Ti3Co2Au3 (P-62m)

The starting structure is a calculated one from the Alexandria database (agm005578494).

Method
Structure relaxed by r2SCAN in our DFT code. Also run on that structure: the hybrid HSE06 (our DFT code). Relaxed separately: PBEsol (our DFT code) and the machine-learned potential PET-OMat-S.

Computing times, on virtual CPUs of a shared AMD EPYC server
Method | k-points | One run
r2SCAN (our DFT code) | 6×6×12 | 52 s on 1 CPU
r2SCAN (VASP) | 6×6×12 | not given
PBEsol (our DFT code) | 6×6×12 | 44 s on 1 CPU
r2SCAN (our DFT code, second run) | 6×6×12 | 42 s on 1 CPU
HSE06 (our DFT code) | 6×6×11 | 62 s on 8 CPUs
HSEsol (our DFT code) | 6×6×11 | 64 s on 8 CPUs
PET-OMat-S | n/a | under 1 s on 1 CPU
One run is the wall time to compute the 8-atom cell from scratch, at fixed geometry with those k-points, plus any analysis of its bands, orbitals and charges, which differs between methods.

The properties listed below are for a state with no moment on Co. HSE06 tends to make a metal's bands too wide and its moments too large, so a GGA is often nearer to measurement. The density of states is a broadened average over interpolated bands, and can be 20% or more from the value at the Fermi level itself.

Properties
Property | r2SCAN | HSE06 | PBEsol | PET-OMat-S
Formation energy (eV/atom) | −0.396 | n/a | −0.465 | −0.436
Volume per atom (Å³) | 14.90 | n/a | 14.61 | 15.22
Bulk modulus (GPa) | n/a | n/a | 181 | 156
Density of states at E_F (states/eV per atom) | 0.71 | 0.51 | 0.77 | n/a
Shear modulus (GPa) | n/a | n/a | 70 | 59
Debye temperature from elasticity (K) | n/a | n/a | 329 | 304
Highest phonon at Γ (cm⁻¹) | n/a | n/a | 246 | 226

It has no band gap in r2SCAN, and the states at the Fermi level are mainly Ti d and Co d. It has none in HSE06 or HSEsol either. The force field EAM disagrees on the shear modulus, giving 34 GPa.

Stability
At 0 K, PBEsol finds no imaginary vibration at the zone centre.

Structure
The crystal is hexagonal (P-62m). Its primitive cell in POSCAR format:
Ti3Co2Au3
1.0
6.8374 0 0
-3.4187 5.9214 0
0 0 2.9447
Ti Co Au
3 2 3
Direct
0 0.5793 0
0.5793 0 0
0.4207 0.4207 0
0.6667 0.3333 0.5
0.3333 0.6667 0.5
0 0.2372 0.5
0.2372 0 0.5
0.7628 0.7628 0.5